Relaxed structures: Ag2HgGeS2Te2

One point defect at a time was put into Ag2HgGeS2Te2: Ge vacancy; Hg vacancy. The perfect cell has 32 atoms. Its lattice was held, and the atoms relaxed.

A neutral Ge vacancy in Ag2HgGeS2Te2 (Fmm2), 32-atom cell, relaxed in r2SCAN:
{"group": "Imm2", "cell": {"a": 8.779, "b": 16.892, "c": 11.947}, "sites": [["Ag", "8e", 0.2441, 0.4001, 0.9922], ["Ag", "8e", 0.25, 0.1362, 0.0043], ["Ge", "2b", 0, 0.5, 0.2242], ["Ge", "4d", 0, 0.2438, 0.7125], ["Hg", "2a", 0, 0, 0.7378], ["Hg", "2b", 0, 0.5, 0.7881], ["Hg", "4d", 0, 0.2471, 0.2103], ["S", "4d", 0, 0.1271, 0.0936], ["S", "4d", 0, 0.1315, 0.6086], ["S", "4d", 0, 0.3503, 0.6049], ["S", "4d", 0, 0.3923, 0.1124], ["Te", "4c", 0.1987, 0, 0.3165], ["Te", "4c", 0.2294, 0.5, 0.3644], ["Te", "8e", 0.2345, 0.2592, 0.8517]]}

A neutral Ge vacancy in Ag2HgGeS2Te2 (Fmm2), 32-atom cell, relaxed in PBEsol:
{"group": "Imm2", "cell": {"a": 8.671, "b": 16.62, "c": 11.841}, "sites": [["Ag", "8e", 0.2436, 0.4014, 0.9912], ["Ag", "8e", 0.2473, 0.1343, 0.0069], ["Ge", "2b", 0, 0.5, 0.2247], ["Ge", "4d", 0, 0.2448, 0.7143], ["Hg", "2a", 0, 0, 0.7297], ["Hg", "2b", 0, 0.5, 0.7717], ["Hg", "4d", 0, 0.2483, 0.2109], ["S", "4d", 0, 0.1221, 0.102], ["S", "4d", 0, 0.1314, 0.6033], ["S", "4d", 0, 0.3547, 0.6056], ["S", "4d", 0, 0.3906, 0.1084], ["Te", "4c", 0.1938, 0, 0.3147], ["Te", "4c", 0.2341, 0.5, 0.3652], ["Te", "8e", 0.2366, 0.259, 0.8556]]}

A neutral Hg vacancy in Ag2HgGeS2Te2 (Fmm2), 32-atom cell, relaxed in r2SCAN:
{"group": "Imm2", "cell": {"a": 8.779, "b": 16.892, "c": 11.947}, "sites": [["Ag", "8e", 0.249, 0.109, 0.9912], ["Ag", "8e", 0.2497, 0.1267, 0.5076], ["Ge", "2a", 0, 0, 0.2151], ["Ge", "2b", 0, 0.5, 0.225], ["Ge", "4d", 0, 0.2566, 0.7057], ["Hg", "2b", 0, 0.5, 0.7297], ["Hg", "4d", 0, 0.2547, 0.237], ["S", "4d", 0, 0.1104, 0.1104], ["S", "4d", 0, 0.1499, 0.6038], ["S", "4d", 0, 0.3693, 0.6022], ["S", "4d", 0, 0.3905, 0.1112], ["Te", "4c", 0.2305, 0, 0.3563], ["Te", "4c", 0.2365, 0, 0.8219], ["Te", "8e", 0.2249, 0.2489, 0.8535]]}

A neutral Hg vacancy in Ag2HgGeS2Te2 (Fmm2), 32-atom cell, relaxed in PBEsol:
{"group": "Imm2", "cell": {"a": 8.671, "b": 16.62, "c": 11.841}, "sites": [["Ag", "8e", 0.247, 0.127, 0.5093], ["Ag", "8e", 0.2497, 0.1096, 0.9912], ["Ge", "2a", 0, 0, 0.217], ["Ge", "2b", 0, 0.5, 0.2264], ["Ge", "4d", 0, 0.2562, 0.709], ["Hg", "2b", 0, 0.5, 0.7246], ["Hg", "4d", 0, 0.2517, 0.2285], ["S", "4d", 0, 0.1119, 0.1065], ["S", "4d", 0, 0.1449, 0.6092], ["S", "4d", 0, 0.3698, 0.5986], ["S", "4d", 0, 0.3888, 0.1086], ["Te", "4c", 0.231, 0, 0.8223], ["Te", "4c", 0.2341, 0, 0.3583], ["Te", "8e", 0.2295, 0.2491, 0.8559]]}
